Relaxed structures: Mo7Ag

In Mo7Ag, one Ag atom in 4 was replaced by Li, Zn or Au. All runs used one cell of 32 atoms, in which the atoms and the lattice relaxed.

Mo7Ag (C2/m), relaxed in r2SCAN:
{"group": "C2/m", "cell": {"a": 5.476, "b": 8.907, "c": 5.485, "beta": 109.13}, "sites": [["Ag", "2c", 0, 0, 0.5], ["Mo", "2a", 0, 0, 0], ["Mo", "2b", 0, 0.5, 0], ["Mo", "2d", 0, 0.5, 0.5], ["Mo", "8j", 0.2405, 0.2424, 0.2487]]}

Mo7Ag (C2/m), relaxed in HSE06:
{"group": "C2/m", "cell": {"a": 5.454, "b": 8.867, "c": 5.458, "beta": 109.11}, "sites": [["Ag", "2c", 0, 0, 0.5], ["Mo", "2a", 0, 0, 0], ["Mo", "2b", 0, 0.5, 0], ["Mo", "2d", 0, 0.5, 0.5], ["Mo", "8j", 0.2406, 0.2423, 0.2485]]}

Mo7Ag (C2/m), relaxed in HISS:
{"group": "C2/m", "cell": {"a": 5.45, "b": 8.842, "c": 5.449, "beta": 109.16}, "sites": [["Ag", "2c", 0, 0, 0.5], ["Mo", "2a", 0, 0, 0], ["Mo", "2b", 0, 0.5, 0], ["Mo", "2d", 0, 0.5, 0.5], ["Mo", "8j", 0.241, 0.2425, 0.2487]]}

Li substituting for Ag in Mo7Ag (C2/m), 1 in 4, relaxed in r2SCAN:
{"group": "C2/m", "cell": {"a": 13.739, "b": 8.894, "c": 10.492, "beta": 128.55}, "sites": [["Ag", "2b", 0, 0.5, 0], ["Ag", "4i", 0.249, 0, 0.2525], ["Li", "2c", 0, 0, 0.5], ["Mo", "2a", 0, 0, 0], ["Mo", "2d", 0, 0.5, 0.5], ["Mo", "4i", 0.123, 0, 0.3771], ["Mo", "4i", 0.1247, 0.5, 0.8726], ["Mo", "4i", 0.125, 0.5, 0.3752], ["Mo", "4i", 0.1253, 0, 0.8754], ["Mo", "4i", 0.2468, 0, 0.7469], ["Mo", "8j", 0.0656, 0.2536, 0.6895], ["Mo", "8j", 0.0659, 0.2426, 0.1926], ["Mo", "8j", 0.1823, 0.2411, 0.5581], ["Mo", "8j", 0.183, 0.2574, 0.0571]]}

Li substituting for Ag in Mo7Ag (C2/m), 1 in 4, relaxed in PBEsol:
{"group": "C2/m", "cell": {"a": 13.637, "b": 8.84, "c": 10.421, "beta": 128.57}, "sites": [["Ag", "2b", 0, 0.5, 0], ["Ag", "4i", 0.2489, 0, 0.2529], ["Li", "2c", 0, 0, 0.5], ["Mo", "2a", 0, 0, 0], ["Mo", "2d", 0, 0.5, 0.5], ["Mo", "4i", 0.1228, 0, 0.3771], ["Mo", "4i", 0.1247, 0.5, 0.8722], ["Mo", "4i", 0.1253, 0.5, 0.3756], ["Mo", "4i", 0.1254, 0, 0.8753], ["Mo", "4i", 0.2467, 0, 0.7469], ["Mo", "8j", 0.0655, 0.2532, 0.6895], ["Mo", "8j", 0.0658, 0.2427, 0.1928], ["Mo", "8j", 0.1825, 0.2412, 0.558], ["Mo", "8j", 0.1832, 0.2571, 0.0572]]}

Li substituting for Ag in Mo7Ag (C2/m), 1 in 4, relaxed in HSE06:
{"group": "C2/m", "cell": {"a": 13.671, "b": 8.853, "c": 10.44, "beta": 128.5}, "sites": [["Ag", "2b", 0, 0.5, 0], ["Ag", "4i", 0.249, 0, 0.2525], ["Li", "2c", 0, 0, 0.5], ["Mo", "2a", 0, 0, 0], ["Mo", "2d", 0, 0.5, 0.5], ["Mo", "4i", 0.1231, 0, 0.3772], ["Mo", "4i", 0.1248, 0.5, 0.8727], ["Mo", "4i", 0.1248, 0.5, 0.3749], ["Mo", "4i", 0.1254, 0, 0.8754], ["Mo", "4i", 0.2468, 0, 0.7469], ["Mo", "8j", 0.0655, 0.2538, 0.6896], ["Mo", "8j", 0.0657, 0.2426, 0.1925], ["Mo", "8j", 0.1824, 0.2412, 0.5581], ["Mo", "8j", 0.183, 0.2573, 0.057]]}

Li substituting for Ag in Mo7Ag (C2/m), 1 in 4, relaxed in HISS:
{"group": "C2/m", "cell": {"a": 13.648, "b": 8.83, "c": 10.421, "beta": 128.45}, "sites": [["Ag", "2b", 0, 0.5, 0], ["Ag", "4i", 0.249, 0, 0.2521], ["Li", "2c", 0, 0, 0.5], ["Mo", "2a", 0, 0, 0], ["Mo", "2d", 0, 0.5, 0.5], ["Mo", "4i", 0.123, 0, 0.3771], ["Mo", "4i", 0.1247, 0.5, 0.8728], ["Mo", "4i", 0.1247, 0.5, 0.3747], ["Mo", "4i", 0.1254, 0, 0.8756], ["Mo", "4i", 0.2468, 0, 0.747], ["Mo", "8j", 0.0655, 0.2539, 0.6897], ["Mo", "8j", 0.0656, 0.2427, 0.1923], ["Mo", "8j", 0.1827, 0.2418, 0.5583], ["Mo", "8j", 0.1831, 0.2572, 0.0572]]}

Zn substituting for Ag in Mo7Ag (C2/m), 1 in 4, relaxed in r2SCAN:
{"group": "C2/m", "cell": {"a": 13.735, "b": 8.904, "c": 10.508, "beta": 128.55}, "sites": [["Ag", "2b", 0, 0.5, 0], ["Ag", "4i", 0.2493, 0, 0.2513], ["Mo", "2a", 0, 0, 0], ["Mo", "2d", 0, 0.5, 0.5], ["Mo", "4i", 0.1238, 0, 0.3764], ["Mo", "4i", 0.1247, 0.5, 0.3749], ["Mo", "4i", 0.1251, 0, 0.8751], ["Mo", "4i", 0.1252, 0.5, 0.8738], ["Mo", "4i", 0.2476, 0, 0.7479], ["Mo", "8j", 0.066, 0.255, 0.6903], ["Mo", "8j", 0.0665, 0.2427, 0.1927], ["Mo", "8j", 0.1826, 0.2418, 0.5582], ["Mo", "8j", 0.1826, 0.2574, 0.0568], ["Zn", "2c", 0, 0, 0.5]]}

Zn substituting for Ag in Mo7Ag (C2/m), 1 in 4, relaxed in PBEsol:
{"group": "C2/m", "cell": {"a": 13.632, "b": 8.85, "c": 10.439, "beta": 128.57}, "sites": [["Ag", "2b", 0, 0.5, 0], ["Ag", "4i", 0.2492, 0, 0.2514], ["Mo", "2a", 0, 0, 0], ["Mo", "2d", 0, 0.5, 0.5], ["Mo", "4i", 0.1237, 0, 0.3764], ["Mo", "4i", 0.1248, 0.5, 0.3751], ["Mo", "4i", 0.1252, 0, 0.8753], ["Mo", "4i", 0.1252, 0.5, 0.8736], ["Mo", "4i", 0.2475, 0, 0.7478], ["Mo", "8j", 0.0659, 0.2548, 0.6903], ["Mo", "8j", 0.0664, 0.2428, 0.1928], ["Mo", "8j", 0.1828, 0.2421, 0.5581], ["Mo", "8j", 0.1828, 0.2573, 0.0569], ["Zn", "2c", 0, 0, 0.5]]}

Zn substituting for Ag in Mo7Ag (C2/m), 1 in 4, relaxed in HSE06:
{"group": "C2/m", "cell": {"a": 13.673, "b": 8.867, "c": 10.454, "beta": 128.49}, "sites": [["Ag", "2b", 0, 0.5, 0], ["Ag", "4i", 0.2493, 0, 0.2513], ["Mo", "2a", 0, 0, 0], ["Mo", "2d", 0, 0.5, 0.5], ["Mo", "4i", 0.1239, 0, 0.3763], ["Mo", "4i", 0.1245, 0.5, 0.3747], ["Mo", "4i", 0.1251, 0, 0.875], ["Mo", "4i", 0.1252, 0.5, 0.8739], ["Mo", "4i", 0.2479, 0, 0.7481], ["Mo", "8j", 0.066, 0.2555, 0.6905], ["Mo", "8j", 0.0664, 0.2426, 0.1925], ["Mo", "8j", 0.1826, 0.2573, 0.0567], ["Mo", "8j", 0.1827, 0.2418, 0.5583], ["Zn", "2c", 0, 0, 0.5]]}

Zn substituting for Ag in Mo7Ag (C2/m), 1 in 4, relaxed in HISS:
{"group": "C2/m", "cell": {"a": 13.655, "b": 8.842, "c": 10.436, "beta": 128.47}, "sites": [["Ag", "2b", 0, 0.5, 0], ["Ag", "4i", 0.2493, 0, 0.2511], ["Mo", "2a", 0, 0, 0], ["Mo", "2d", 0, 0.5, 0.5], ["Mo", "4i", 0.1239, 0, 0.3763], ["Mo", "4i", 0.1245, 0.5, 0.3746], ["Mo", "4i", 0.1251, 0.5, 0.8738], ["Mo", "4i", 0.1251, 0, 0.875], ["Mo", "4i", 0.248, 0, 0.7482], ["Mo", "8j", 0.0659, 0.2554, 0.6905], ["Mo", "8j", 0.0663, 0.2428, 0.1924], ["Mo", "8j", 0.1828, 0.242, 0.5583], ["Mo", "8j", 0.1828, 0.2572, 0.0569], ["Zn", "2c", 0, 0, 0.5]]}

Au substituting for Ag in Mo7Ag (C2/m), 1 in 4, relaxed in r2SCAN:
{"group": "C2/m", "cell": {"a": 13.778, "b": 8.902, "c": 10.542, "beta": 128.52}, "sites": [["Ag", "2b", 0, 0.5, 0], ["Ag", "4i", 0.2497, 0.5, 0.7504], ["Au", "2c", 0, 0, 0.5], ["Mo", "2a", 0, 0, 0], ["Mo", "2d", 0, 0.5, 0.5], ["Mo", "4i", 0.1244, 0, 0.8737], ["Mo", "4i", 0.1251, 0.5, 0.3749], ["Mo", "4i", 0.1252, 0.5, 0.8758], ["Mo", "4i", 0.1257, 0, 0.3749], ["Mo", "4i", 0.2494, 0.5, 0.2494], ["Mo", "8j", 0.0671, 0.2585, 0.6931], ["Mo", "8j", 0.0674, 0.2422, 0.1928], ["Mo", "8j", 0.1828, 0.2423, 0.5572], ["Mo", "8j", 0.1832, 0.2577, 0.0575]]}

Au substituting for Ag in Mo7Ag (C2/m), 1 in 4, relaxed in PBEsol:
{"group": "C2/m", "cell": {"a": 13.677, "b": 8.845, "c": 10.476, "beta": 128.54}, "sites": [["Ag", "2b", 0, 0.5, 0], ["Ag", "4i", 0.2497, 0.5, 0.7504], ["Au", "2c", 0, 0, 0.5], ["Mo", "2a", 0, 0, 0], ["Mo", "2d", 0, 0.5, 0.5], ["Mo", "4i", 0.1245, 0, 0.8737], ["Mo", "4i", 0.125, 0.5, 0.3747], ["Mo", "4i", 0.1252, 0.5, 0.8758], ["Mo", "4i", 0.1257, 0, 0.3749], ["Mo", "4i", 0.2494, 0.5, 0.2494], ["Mo", "8j", 0.0671, 0.2585, 0.6932], ["Mo", "8j", 0.0673, 0.2424, 0.1928], ["Mo", "8j", 0.1829, 0.2424, 0.5571], ["Mo", "8j", 0.1832, 0.2576, 0.0574]]}

Au substituting for Ag in Mo7Ag (C2/m), 1 in 4, relaxed in HSE06:
{"group": "C2/m", "cell": {"a": 13.712, "b": 8.862, "c": 10.491, "beta": 128.47}, "sites": [["Ag", "2b", 0, 0.5, 0], ["Ag", "4i", 0.2497, 0.5, 0.7503], ["Au", "2c", 0, 0, 0.5], ["Mo", "2a", 0, 0, 0], ["Mo", "2d", 0, 0.5, 0.5], ["Mo", "4i", 0.1244, 0, 0.8736], ["Mo", "4i", 0.1251, 0.5, 0.375], ["Mo", "4i", 0.1253, 0.5, 0.8758], ["Mo", "4i", 0.1257, 0, 0.3749], ["Mo", "4i", 0.2494, 0.5, 0.2494], ["Mo", "8j", 0.0669, 0.2583, 0.6929], ["Mo", "8j", 0.0673, 0.2422, 0.1928], ["Mo", "8j", 0.1828, 0.2421, 0.5572], ["Mo", "8j", 0.1833, 0.2578, 0.0575]]}

Au substituting for Ag in Mo7Ag (C2/m), 1 in 4, relaxed in HISS:
{"group": "C2/m", "cell": {"a": 13.696, "b": 8.835, "c": 10.472, "beta": 128.45}, "sites": [["Ag", "2b", 0, 0.5, 0], ["Ag", "4i", 0.2497, 0.5, 0.7503], ["Au", "2c", 0, 0, 0.5], ["Mo", "2a", 0, 0, 0], ["Mo", "2d", 0, 0.5, 0.5], ["Mo", "4i", 0.1244, 0, 0.8737], ["Mo", "4i", 0.1251, 0.5, 0.375], ["Mo", "4i", 0.1253, 0.5, 0.8758], ["Mo", "4i", 0.1257, 0, 0.3749], ["Mo", "4i", 0.2494, 0.5, 0.2494], ["Mo", "8j", 0.0668, 0.258, 0.6925], ["Mo", "8j", 0.0672, 0.2424, 0.1926], ["Mo", "8j", 0.1829, 0.2422, 0.5574], ["Mo", "8j", 0.1834, 0.2577, 0.0577]]}
